Cubic MnPtAgPb from first principles

This crystal was derived from MnCoAgGe (F-43m; itself made from MnPd2Ge by substitution) by replacing Co by Pt, then replacing Ge by Pb, then rearranging the Pt and Ag atoms into a pattern of space group P-43m.

Structure relaxed by PBEsol in the program VASP. Also run on that structure: SCAN (VASP). Relaxed separately: the machine-learned potential SevenNet-0.

Computing times, on virtual CPUs of a shared server
Method | k-points | One run
PBEsol (VASP) | 5×5×5 | 2.9 min on 8 CPUs
SCAN (VASP) | 5×5×5 | 7.3 min on 4 CPUs
SevenNet-0 | n/a | under 1 s on 1 CPU
One run is the wall time to compute the 16-atom cell from scratch, at fixed geometry with those k-points, plus any analysis of its bands, orbitals and charges, which differs between methods.

A machine-learned potential finds that this structure, once disturbed, distorts and gains at least 25 meV per atom. The density of states is a broadened average over interpolated bands, and can be 20% or more from the value at the Fermi level itself. The formation energy's elemental references include antiferromagnetic fcc Mn. Bulk MnPtAgPb (P-43m order) was computed with parallel spins. At its relaxed geometry under PBEsol, one antiparallel start ends about 15 meV per magnetic atom higher, and no other order was tried.

data_MnPtAgPb
_symmetry_space_group_name_H-M 'P-43m'
_symmetry_Int_Tables_number 215
_cell_length_a 6.609
_cell_length_b 6.609
_cell_length_c 6.609
_cell_angle_alpha 90
_cell_angle_beta 90
_cell_angle_gamma 90
loop_
_atom_site_label
_atom_site_fract_x
_atom_site_fract_y
_atom_site_fract_z
Mn1 0.2324 0.2324 0.7676
Pt1 0 0 0.5
Ag1 0.5 0.5 0.5
Pb1 0.2479 0.2479 0.2479
Ag2 0 0.5 0.5
Pt2 0 0 0

Property | PBEsol | SevenNet-0 | SCAN
Formation energy (eV/atom) | 0.131 | 0.070 | n/a
Spin moment per atom (μB) | 1.08 | n/a | 1.13
Volume per atom (Å³) | 18.04 | 19.05 | n/a
Density of states within 0.4 eV of E_F (states/eV per atom) | 0.44 | n/a | 0.35

It has no band gap in PBEsol.

At 0 K, SevenNet-0 finds it unstable, with imaginary vibration at the zone centre (down to 43i cm⁻¹). In PBEsol another ordering, of space group F-43m, lies 14 meV/atom lower.